Computed properties of CdHgSSe (Ima2)

CdHgSSe was derived from CdHgSSe (Pmm2; itself made from Hg2SSe by substitution) by rearranging the Cd and Hg atoms into a pattern of space group Ima2.

Method
The geometry is from r2SCAN (VASP, 450 eV cutoff) under symmetry constraints. Single-point runs followed with the hybrid PBE0 (VASP). Values from PBEsol (VASP) follow a separate relaxation.

Computing times, on virtual CPUs of a shared Intel Xeon server
Method | k-points | One run
r2SCAN (VASP) | 4×4×4 | not given
r2SCAN (GPAW) | 4×4×4 | 21 min on 8 CPUs
PBEsol (VASP) | 4×4×4 | not given
revTPSS (VASP) | 4×4×4 | not given
PBE0 (VASP) | 2×2×2 | not given
One run is the wall time to compute the 16-atom cell from scratch, at fixed geometry with those k-points, plus any analysis of its bands, orbitals and charges, which differs between methods.

Spin-orbit coupling is left out of the properties listed below, though the crystal holds Hg. The formation energy's elemental references include the S8 molecule.

Structure
{"space_group": "Ima2 (No. 46)", "abc_angstrom": [8.539, 8.529, 12.084], "angles": [90, 90, 90], "sites": [["S", "4b", 0.75, 0.0008, 0.4968], ["S", "4b", 0.25, 0.5009, 0.4984], ["Se", "8c", 0.5027, 0.2482, 0.2477], ["Cd", "4a", 0, 0, 0.3797], ["Hg", "4a", 0, 0, 0.8783], ["Cd", "4b", 0.25, 0.749, 0.1153], ["Hg", "4b", 0.25, 0.2503, 0.1189]]}

Cd has 2 S at 2.56 and 2 Se at 2.65 Å; Hg has 2 S at 2.58 to 2.60 and 2 Se at 2.66 to 2.67 Å.

Properties
Band gap (eV): r2SCAN gives 0.28, PBE0 gives 1.52, PBEsol gives 0.00
Formation energy (eV/atom): r2SCAN gives −0.487, PBEsol gives −0.380
Volume per atom (Å³): r2SCAN gives 27.50, PBEsol gives 26.85

The r2SCAN gap is so narrow that the bands may be crossed or inverted.

Stability
At 0 K, local-orbital LDA in the program SIESTA finds no imaginary vibration at the zone centre.